Relaxed structures: Ti3Co2Si3

A uniaxial stress strained Ti3Co2Si3 along [010]. Positive strain is tensile. Indices refer to the conventional cell of the ordered crystal (Cmcm). The atoms and the rest of the lattice relaxed, so that the only stress is the imposed one.

Ti3Co2Si3 (Cmcm), relaxed in r2SCAN (VASP):
{"group": "Cmcm", "cell": {"a": 3.667, "b": 9.622, "c": 12.177}, "sites": [["Co", "8f", 0, 0.2756, 0.583], ["Si", "4c", 0, 0.1566, 0.75], ["Si", "8f", 0, 0.1076, 0.0449], ["Ti", "4c", 0, 0.1409, 0.25], ["Ti", "8f", 0, 0.4269, 0.1152]]}

Ti3Co2Si3 (Cmcm), relaxed in PBEsol (VASP):
{"group": "Cmcm", "cell": {"a": 3.653, "b": 9.576, "c": 12.127}, "sites": [["Co", "8f", 0, 0.2753, 0.5839], ["Si", "4c", 0, 0.1539, 0.75], ["Si", "8f", 0, 0.1076, 0.0452], ["Ti", "4c", 0, 0.1431, 0.25], ["Ti", "8f", 0, 0.4273, 0.1148]]}

Ti3Co2Si3 (Cmcm), -2.4% uniaxial strain along [010], relaxed in r2SCAN (VASP):
{"group": "Cmcm", "cell": {"a": 3.706, "b": 9.392, "c": 12.224}, "sites": [["Co", "8f", 0, 0.2763, 0.5835], ["Si", "4c", 0, 0.1541, 0.75], ["Si", "8f", 0, 0.1082, 0.046], ["Ti", "4c", 0, 0.1416, 0.25], ["Ti", "8f", 0, 0.4253, 0.1148]]}

Ti3Co2Si3 (Cmcm), -2.4% uniaxial strain along [010], relaxed in PBEsol (VASP):
{"group": "Cmcm", "cell": {"a": 3.695, "b": 9.346, "c": 12.173}, "sites": [["Co", "8f", 0, 0.276, 0.5847], ["Si", "4c", 0, 0.1511, 0.75], ["Si", "8f", 0, 0.1084, 0.0464], ["Ti", "4c", 0, 0.1441, 0.25], ["Ti", "8f", 0, 0.4257, 0.1143]]}

Ti3Co2Si3 (Cmcm), -1.2% uniaxial strain along [010], relaxed in r2SCAN (VASP):
{"group": "Cmcm", "cell": {"a": 3.686, "b": 9.507, "c": 12.202}, "sites": [["Co", "8f", 0, 0.2759, 0.5832], ["Si", "4c", 0, 0.1553, 0.75], ["Si", "8f", 0, 0.1079, 0.0455], ["Ti", "4c", 0, 0.1411, 0.25], ["Ti", "8f", 0, 0.426, 0.115]]}

Ti3Co2Si3 (Cmcm), -1.2% uniaxial strain along [010], relaxed in PBEsol (VASP):
{"group": "Cmcm", "cell": {"a": 3.673, "b": 9.461, "c": 12.15}, "sites": [["Co", "8f", 0, 0.2756, 0.5843], ["Si", "4c", 0, 0.1525, 0.75], ["Si", "8f", 0, 0.1079, 0.0458], ["Ti", "4c", 0, 0.1435, 0.25], ["Ti", "8f", 0, 0.4265, 0.1145]]}

Ti3Co2Si3 (Cmcm), +1.2% uniaxial strain along [010], relaxed in r2SCAN (VASP):
{"group": "Cmcm", "cell": {"a": 3.648, "b": 9.738, "c": 12.156}, "sites": [["Co", "8f", 0, 0.2753, 0.5827], ["Si", "4c", 0, 0.158, 0.75], ["Si", "8f", 0, 0.1073, 0.0443], ["Ti", "4c", 0, 0.1407, 0.25], ["Ti", "8f", 0, 0.4278, 0.1155]]}

Ti3Co2Si3 (Cmcm), +1.2% uniaxial strain along [010], relaxed in PBEsol (VASP):
{"group": "Cmcm", "cell": {"a": 3.633, "b": 9.691, "c": 12.106}, "sites": [["Co", "8f", 0, 0.2749, 0.5836], ["Si", "4c", 0, 0.1554, 0.75], ["Si", "8f", 0, 0.1072, 0.0447], ["Ti", "4c", 0, 0.1428, 0.25], ["Ti", "8f", 0, 0.4282, 0.115]]}

Ti3Co2Si3 (Cmcm), +2.4% uniaxial strain along [010], relaxed in r2SCAN (VASP):
{"group": "Cmcm", "cell": {"a": 3.629, "b": 9.854, "c": 12.137}, "sites": [["Co", "8f", 0, 0.275, 0.5825], ["Si", "4c", 0, 0.1594, 0.75], ["Si", "8f", 0, 0.107, 0.0438], ["Ti", "4c", 0, 0.1406, 0.25], ["Ti", "8f", 0, 0.4287, 0.1158]]}

Ti3Co2Si3 (Cmcm), +2.4% uniaxial strain along [010], relaxed in PBEsol (VASP):
{"group": "Cmcm", "cell": {"a": 3.613, "b": 9.806, "c": 12.089}, "sites": [["Co", "8f", 0, 0.2746, 0.5833], ["Si", "4c", 0, 0.157, 0.75], ["Si", "8f", 0, 0.1068, 0.0441], ["Ti", "4c", 0, 0.1425, 0.25], ["Ti", "8f", 0, 0.429, 0.1154]]}

Ti3Co2Si3 (Cmcm), +2.4% uniaxial strain along [010], other dimensions held, relaxed in r2SCAN (VASP):
{"group": "Cmcm", "cell": {"a": 3.667, "b": 9.854, "c": 12.177}, "sites": [["Co", "8f", 0, 0.2755, 0.5823], ["Si", "4c", 0, 0.1592, 0.75], ["Si", "8f", 0, 0.1073, 0.0439], ["Ti", "4c", 0, 0.1412, 0.25], ["Ti", "8f", 0, 0.428, 0.1156]]}

Ti3Co2Si3 (Cmcm), +2.4% uniaxial strain along [010], other dimensions held, relaxed in PBEsol (VASP):
{"group": "Cmcm", "cell": {"a": 3.653, "b": 9.806, "c": 12.127}, "sites": [["Co", "8f", 0, 0.2752, 0.5831], ["Si", "4c", 0, 0.1566, 0.75], ["Si", "8f", 0, 0.1072, 0.0443], ["Ti", "4c", 0, 0.1433, 0.25], ["Ti", "8f", 0, 0.4284, 0.1151]]}
